Relaxed structures: RhAu

In RhAu, a fraction x of the Rh atoms was replaced by Ru. Every composition used one cell of 8 atoms with 4 of these sites, and the atoms and the lattice relaxed.

RhAu (Fddd), spin-polarized, relaxed in PBEsol (our DFT code):
{"group": "Fddd", "origin": 2, "cell": {"a": 5.545, "b": 5.558, "c": 7.924}, "sites": [["Au", "8b", 0.125, 0.125, 0.625], ["Rh", "8a", 0.125, 0.125, 0.125]]}

RhAu (Fddd), spin-polarized, relaxed in r2SCAN (our DFT code) (doubtful):
{"group": "Fddd", "origin": 2, "cell": {"a": 5.585, "b": 5.59, "c": 8.039}, "sites": [["Au", "8b", 0.125, 0.125, 0.625], ["Rh", "8a", 0.125, 0.125, 0.125]]}

RhAu (Fddd), spin-polarized, relaxed in HSE06 (our DFT code) (doubtful):
{"group": "Fddd", "origin": 2, "cell": {"a": 5.575, "b": 5.583, "c": 8.051}, "sites": [["Au", "8a", 0.125, 0.125, 0.125], ["Rh", "8b", 0.125, 0.125, 0.625]]}

RhAu (Fddd), spin-polarized, relaxed in WC (SIESTA):
{"group": "Fddd", "origin": 2, "cell": {"a": 5.566, "b": 5.578, "c": 7.99}, "sites": [["Au", "8b", 0.125, 0.125, 0.625], ["Rh", "8a", 0.125, 0.125, 0.125]]}

RuRh3Au4 (C222), relaxed in r2SCAN (our DFT code):
{"group": "C222", "cell": {"a": 5.602, "b": 7.905, "c": 5.6}, "sites": [["Au", "2b", 0, 0.5, 0], ["Au", "2d", 0, 0, 0.5], ["Au", "4k", 0.25, 0.25, 0.7456], ["Rh", "2c", 0, 0.5, 0.5], ["Rh", "4k", 0.25, 0.25, 0.2404], ["Ru", "2a", 0, 0, 0]]}

RuRh3Au4 (C222), relaxed in WC (SIESTA):
{"group": "C222", "cell": {"a": 5.577, "b": 7.924, "c": 5.573}, "sites": [["Au", "2b", 0, 0.5, 0], ["Au", "2d", 0, 0, 0.5], ["Au", "4k", 0.25, 0.25, 0.7461], ["Rh", "2c", 0, 0.5, 0.5], ["Rh", "4k", 0.25, 0.25, 0.2415], ["Ru", "2a", 0, 0, 0]]}

RuRhAu2 (F222), relaxed in PBEsol (our DFT code):
{"group": "F222", "cell": {"a": 5.54, "b": 5.553, "c": 7.858}, "sites": [["Au", "4a", 0, 0, 0], ["Au", "4d", 0.25, 0.25, 0.75], ["Rh", "4b", 0, 0, 0.5], ["Ru", "4c", 0.25, 0.25, 0.25]]}

RuRhAu2 (F222), relaxed in HSE06 (our DFT code):
{"group": "F222", "cell": {"a": 5.56, "b": 5.57, "c": 7.897}, "sites": [["Au", "4a", 0, 0, 0], ["Au", "4c", 0.25, 0.25, 0.25], ["Rh", "4b", 0, 0, 0.5], ["Ru", "4d", 0.25, 0.25, 0.75]]}

RuRhAu2 (F222), relaxed in WC (SIESTA):
{"group": "F222", "cell": {"a": 5.561, "b": 5.575, "c": 7.916}, "sites": [["Au", "4a", 0, 0, 0], ["Au", "4d", 0.25, 0.25, 0.75], ["Rh", "4b", 0, 0, 0.5], ["Ru", "4c", 0.25, 0.25, 0.25]]}

Ru3RhAu4 (C222), relaxed in r2SCAN (our DFT code):
{"group": "C222", "cell": {"a": 5.562, "b": 7.935, "c": 5.568}, "sites": [["Au", "2a", 0, 0, 0], ["Au", "2c", 0, 0.5, 0.5], ["Au", "4k", 0.25, 0.25, 0.745], ["Rh", "2d", 0, 0, 0.5], ["Ru", "2b", 0, 0.5, 0], ["Ru", "4k", 0.25, 0.25, 0.2405]]}

Ru3RhAu4 (C222), relaxed in WC (SIESTA):
{"group": "C222", "cell": {"a": 5.551, "b": 7.934, "c": 5.552}, "sites": [["Au", "2a", 0, 0, 0], ["Au", "2c", 0, 0.5, 0.5], ["Au", "4k", 0.25, 0.25, 0.7455], ["Rh", "2d", 0, 0, 0.5], ["Ru", "2b", 0, 0.5, 0], ["Ru", "4k", 0.25, 0.25, 0.2415]]}

RuAu (Fddd), relaxed in PBEsol (our DFT code):
{"group": "Fddd", "origin": 2, "cell": {"a": 5.506, "b": 5.513, "c": 7.903}, "sites": [["Au", "8b", 0.125, 0.125, 0.625], ["Ru", "8a", 0.125, 0.125, 0.125]]}

RuAu (Fddd), relaxed in OFR2 (VASP):
{"group": "Fddd", "origin": 2, "cell": {"a": 5.515, "b": 5.522, "c": 7.922}, "sites": [["Au", "8b", 0.125, 0.125, 0.625], ["Ru", "8a", 0.125, 0.125, 0.125]]}

RuAu (Fddd), relaxed in r2SCAN (our DFT code):
{"group": "Fddd", "origin": 2, "cell": {"a": 5.541, "b": 5.547, "c": 7.958}, "sites": [["Au", "8b", 0.125, 0.125, 0.625], ["Ru", "8a", 0.125, 0.125, 0.125]]}

RuAu (Fddd), relaxed in WC (SIESTA):
{"group": "Fddd", "origin": 2, "cell": {"a": 5.534, "b": 5.539, "c": 7.95}, "sites": [["Au", "8b", 0.125, 0.125, 0.625], ["Ru", "8a", 0.125, 0.125, 0.125]]}
